Computed properties of Mn2Fe5Co3 (P2/m)

Mn2Fe5Co3 was derived from Mn2Fe5Ni3 (P2/m; itself made from NiFe by substitution) by replacing Ni by Co.

How was it computed?
The geometry is from PBEsol (our DFT code, 420 eV cutoff) under symmetry constraints. Single-point runs followed with r2SCAN (VASP).

Computing times, on virtual CPUs of a shared AMD EPYC server
Method | k-points | One run
PBEsol (our DFT code) | 7×12×3 | 94 s on 2 CPUs
r2SCAN (VASP) | 7×12×3 | not given
PBEsol+DMFT (w2dynamics) | 14×8×4 | not given
One run is the wall time to compute the 10-atom cell from scratch, at fixed geometry with those k-points, plus any analysis of its bands, orbitals and charges, which differs between methods. DMFT's k-points and times are for primitive cells, which can have fewer atoms, and one run covers its bands and all the iterations of its loop.

The density of states is a broadened average over interpolated bands, and can be 20% or more from the value at the Fermi level itself. The spins were started parallel, and another order may lie lower.

What does the calculation predict?
Property | Method and value
Spin moment per atom (μB) | r2SCAN gives 2.37
Density of states at E_F (states/eV per atom) | r2SCAN gives 0.93

The hybrid HSE06 in our DFT code has no result, as its electronic state failed the program's own checks. The machine-learned potential MACE-MPA-0 has no result, as it relaxes the crystal to another structure. Dynamical mean-field theory (PBEsol+DMFT in w2dynamics; U = 7.3 eV and J = 0.88 eV on Co d; U = 6.6 eV and J = 0.82 eV on Fe d; U = 6 eV and J = 0.76 eV on Mn d) describes the paramagnet at 600 K. Such results depend on U and J. The paramagnet is a metal whose quasiparticles are damped, so its mass enhancement is rough. It has a mass enhancement of 2.1 and unscreened d moments of up to 1.2 μB.

What is known of its stability?
In PBEsol it is unstable against its elements.

Where are the atoms?
The crystal is monoclinic (P2/m). Its primitive cell in JSON:
{"lattice_angstrom": [[4.2389, 0.0, -0.0251], [0.0, 2.4366, 0.0], [-1.4135, 0.0, 9.9775]], "species": ["Mn", "Mn", "Fe", "Fe", "Fe", "Fe", "Fe", "Co", "Co", "Co"], "fractional": [[0.7937, 0.5, 0.3994], [0.2063, 0.5, 0.6006], [0.7028, 0.0, 0.6], [0.0955, 0.0, 0.7986], [0.5, 0.0, 0.0], [0.9045, 0.0, 0.2014], [0.2972, 0.0, 0.4], [0.5972, 0.5, 0.7989], [0.0, 0.5, 0.0], [0.4028, 0.5, 0.2011]]}